Relaxed structures: Ga8P7As

One point defect at a time was put into Ga8P7As: P vacancy (site 1 of 3); As-on-Ga antisite (site 3 of 4); Ga vacancy (site 4 of 4). The perfect cell has 32 atoms. Its lattice was held, and the atoms relaxed.

A neutral P vacancy (site 1 of 3) in Ga8P7As (R3), 32-atom cell, relaxed in r2SCAN:
31
Lattice="0 5.4883 7.7578 4.753 2.7442 -7.7578 -4.753 2.7442 -7.7578" pbc="T T T"
P -0.061 5.514 -13.733
Ga -0.085 5.625 -11.379
P -1.398 3.608 -8.369
P 2.383 5.292 -8.319
P -0.998 7.644 -8.316
Ga 0.02 5.526 -7.934
Ga -2.441 2.435 -6.444
Ga 3.851 4.985 -6.429
Ga -1.486 9.102 -6.411
Ga 0.552 3.231 -5.593
As -0.013 5.571 -5.515
Ga -2.437 5.956 -5.141
Ga 1.623 7.417 -5.139
P -1.029 2.097 -4.41
P 3.39 6.129 -4.37
P -2.364 8.154 -4.38
P -3.329 4.742 -3.3
P 1.006 8.885 -3.327
Ga 2.465 4.49 -2.589
Ga -1.453 3.6 -2.543
Ga -0.835 7.694 -2.537
P 0.097 5.394 -2.259
Ga 1.529 2.153 -1.383
Ga 2.348 8.602 -1.377
Ga -3.831 5.96 -1.311
Ga 0.006 5.452 0.067
P 1.376 7.396 0.456
P 1.003 3.368 0.648
P -2.337 5.718 0.577
Ga 0.006 5.398 3.781
As 0.047 5.554 6.179

A neutral P vacancy (site 1 of 3) in Ga8P7As (R3), 32-atom cell, relaxed in PBEsol:
31
Lattice="0 5.4599 7.7119 4.7285 2.73 -7.7119 -4.7285 2.73 -7.7119" pbc="T T T"
P -0.06 5.479 -13.668
Ga -0.138 5.586 -11.3
P -1.385 3.583 -8.327
P 2.371 5.291 -8.258
P -1.02 7.587 -8.273
Ga 0.018 5.484 -7.88
Ga -2.418 2.432 -6.41
Ga 3.845 4.956 -6.4
Ga -1.48 9.046 -6.387
Ga 0.602 3.2 -5.477
As -0.007 5.541 -5.443
Ga -2.43 5.933 -5.109
Ga 1.623 7.386 -5.109
P -1.054 2.061 -4.369
P 3.394 6.082 -4.336
P -2.351 8.14 -4.343
P -3.345 4.712 -3.296
P 1.014 8.866 -3.319
Ga 2.437 4.482 -2.61
Ga -1.454 3.576 -2.53
Ga -0.823 7.646 -2.524
P 0.098 5.37 -2.272
Ga 1.533 2.159 -1.439
Ga 2.333 8.565 -1.367
Ga -3.814 5.921 -1.309
Ga 0.011 5.423 0.069
P 1.349 7.374 0.455
P 1.028 3.354 0.616
P -2.322 5.673 0.564
Ga 0.004 5.357 3.775
As 0.056 5.534 6.192

A neutral As-on-Ga antisite (site 3 of 4) in Ga8P7As (R3), 32-atom cell, relaxed in r2SCAN:
32
Lattice="0 5.4883 7.7578 4.753 2.7442 -7.7578 -4.753 2.7442 -7.7578" pbc="T T T"
P 0 5.499 -13.888
Ga -0.052 5.564 -11.579
P 2.366 5.041 -8.415
P -1.317 3.516 -8.305
P -0.989 7.653 -8.317
Ga 0.018 5.453 -7.891
Ga 3.864 4.956 -6.478
Ga -2.372 2.378 -6.448
Ga -1.479 9.092 -6.424
As -0.007 5.499 -5.5
Ga -2.442 5.884 -5.183
Ga 1.497 7.448 -5.206
Ga 0.872 3.213 -5.097
P 3.381 6.299 -4.464
P -1.058 2.136 -4.427
P -2.383 8.074 -4.428
P 0.916 8.927 -3.418
P 2.395 3.028 -3.288
P -3.397 4.7 -3.322
Ga -1.516 3.569 -2.568
Ga -0.899 7.736 -2.56
Ga 2.38 5.226 -2.533
P -0.014 5.497 -2.177
As 2.315 8.291 -1.429
Ga 1.626 1.996 -1.3
Ga -3.818 5.96 -1.332
Ga 0.01 5.501 0.151
P -2.356 5.652 0.545
P 1.003 3.355 0.572
P 1.313 7.437 0.71
Ga 0 5.499 3.735
As 0.144 5.548 6.137

A neutral As-on-Ga antisite (site 3 of 4) in Ga8P7As (R3), 32-atom cell, relaxed in PBEsol:
32
Lattice="0 5.4599 7.7119 4.7285 2.73 -7.7119 -4.7285 2.73 -7.7119" pbc="T T T"
P 0.004 5.469 -13.835
Ga -0.052 5.544 -11.519
P 2.353 5.01 -8.37
P -1 7.599 -8.261
P -1.283 3.479 -8.242
Ga 0.027 5.426 -7.839
Ga 3.84 4.933 -6.45
Ga -2.361 2.356 -6.414
Ga -1.467 9.045 -6.39
As -0.012 5.474 -5.437
Ga 1.492 7.412 -5.171
Ga 0.856 3.192 -5.061
Ga -2.434 5.872 -5.148
P -1.082 2.108 -4.393
P 3.383 6.252 -4.436
P -2.372 8.071 -4.391
P 0.93 8.894 -3.395
P 2.384 3.004 -3.274
P -3.396 4.69 -3.312
Ga -1.513 3.551 -2.548
Ga 2.366 5.21 -2.515
Ga -0.897 7.693 -2.543
P -0.018 5.465 -2.184
As 2.299 8.219 -1.435
Ga 1.636 1.991 -1.285
Ga -3.8 5.93 -1.326
Ga 0.014 5.475 0.152
P -2.342 5.591 0.532
P 1.015 3.352 0.565
P 1.292 7.414 0.69
Ga -0.004 5.47 3.713
As 0.139 5.525 6.132

A neutral Ga vacancy (site 4 of 4) in Ga8P7As (R3), 32-atom cell, relaxed in r2SCAN:
{"group": "R3", "cell": {"a": 9.506, "c": 23.273}, "sites": [["As", "3a", 0, 0, 0.0517], ["As", "3a", 0, 0, 0.5691], ["Ga", "3a", 0, 0, 0.1794], ["Ga", "3a", 0, 0, 0.3294], ["Ga", "3a", 0, 0, 0.6721], ["Ga", "9b", 0.048, 0.7711, 0.9432], ["Ga", "9b", 0.0538, 0.6101, 0.1092], ["Ga", "9b", 0.0879, 0.3815, 0.726], ["Ga", "9b", 0.1023, 0.3878, 0.2193], ["P", "3a", 0, 0, 0.4291], ["P", "3a", 0, 0, 0.9489], ["P", "9b", 0.0156, 0.7559, 0.1882], ["P", "9b", 0.0251, 0.7641, 0.6905], ["P", "9b", 0.0933, 0.4104, 0.975], ["P", "9b", 0.0987, 0.4173, 0.479]]}

A neutral Ga vacancy (site 4 of 4) in Ga8P7As (R3), 32-atom cell, relaxed in PBEsol:
{"group": "R3", "cell": {"a": 9.457, "c": 23.136}, "sites": [["As", "3a", 0, 0, 0.0522], ["As", "3a", 0, 0, 0.567], ["Ga", "3a", 0, 0, 0.1794], ["Ga", "3a", 0, 0, 0.329], ["Ga", "3a", 0, 0, 0.6711], ["Ga", "9b", 0.0491, 0.7719, 0.9431], ["Ga", "9b", 0.0535, 0.6079, 0.1092], ["Ga", "9b", 0.088, 0.3809, 0.7269], ["Ga", "9b", 0.1007, 0.3865, 0.2187], ["P", "3a", 0, 0, 0.4299], ["P", "3a", 0, 0, 0.9484], ["P", "9b", 0.0128, 0.7542, 0.1876], ["P", "9b", 0.0224, 0.7624, 0.69], ["P", "9b", 0.0908, 0.4115, 0.9756], ["P", "9b", 0.1033, 0.4263, 0.4802]]}
